Relaxed structures: PtPdGeSi

Films of PtPdGeSi with (010) faces were cut to different thicknesses. Each has the bulk's composition, and bare surfaces. Indices refer to the conventional cell of the ordered crystal (P21/m). The in-plane lattice was held at the bulk's, and all atoms relaxed.

PtPdGeSi (P21/m), relaxed in PBEsol (VASP):
{"group": "P2_1/m", "cell": {"a": 5.624, "b": 3.596, "c": 6.093, "beta": 90.0}, "sites": [["Ge", "2e", 0.1831, 0.25, 0.4151], ["Pd", "2e", 0.4998, 0.25, 0.7017], ["Pt", "2e", 0.0065, 0.25, 0.8166], ["Si", "2e", 0.3136, 0.75, 0.9198]]}

The (010) surface of PtPdGeSi (P21/m), 3.6 Å film, relaxed in PBEsol (VASP):
8
Lattice="6.0926 0.0019 0 -0.0014 5.6236 0 0 0 14.8003" pbc="T T F"
Ge 3.047 1.384 5.9
Si 6.091 4.248 6.333
Pt 1.598 0 7.399
Pt 4.495 0.001 7.401
Pd 1.577 2.812 7.399
Pd 4.514 2.813 7.401
Si 0 1.378 8.467
Ge 3.044 4.242 8.9

The (010) surface of PtPdGeSi (P21/m), 5.4 Å film, relaxed in PBEsol (VASP):
12
Lattice="6.0926 0.0019 0 -0.0014 5.6236 0 0 0 16.6005" pbc="T T F"
Ge 3.447 1.002 6.457
Pt 1.15 0.078 6.681
Pd 1.807 2.851 6.698
Si 5.738 3.858 6.683
Si 0.449 1.729 8.3
Pd 4.263 2.762 8.3
Ge 2.584 4.572 8.3
Pt 4.887 5.6 8.3
Pt 1.15 0.078 9.92
Pd 1.807 2.851 9.902
Si 5.738 3.858 9.918
Ge 3.447 1.002 10.144

The (010) surface of PtPdGeSi (P21/m), 7.2 Å film, relaxed in PBEsol (VASP):
16
Lattice="6.0926 0.0019 0 -0.0014 5.6236 0 0 0 18.4008" pbc="T T F"
Ge 3.526 0.959 6.359
Pt 1.229 0.065 6.682
Pd 1.879 2.83 6.735
Si 5.805 3.833 6.698
Pt 4.951 5.58 8.238
Si 0.504 1.701 8.291
Pd 4.321 2.779 8.316
Ge 2.594 4.585 8.351
Ge 3.497 1.041 10.049
Pd 1.77 2.846 10.085
Si 5.588 3.924 10.11
Pt 1.141 0.046 10.163
Si 0.286 1.792 11.703
Pd 4.212 2.796 11.665
Pt 4.862 5.56 11.719
Ge 2.566 4.666 12.041
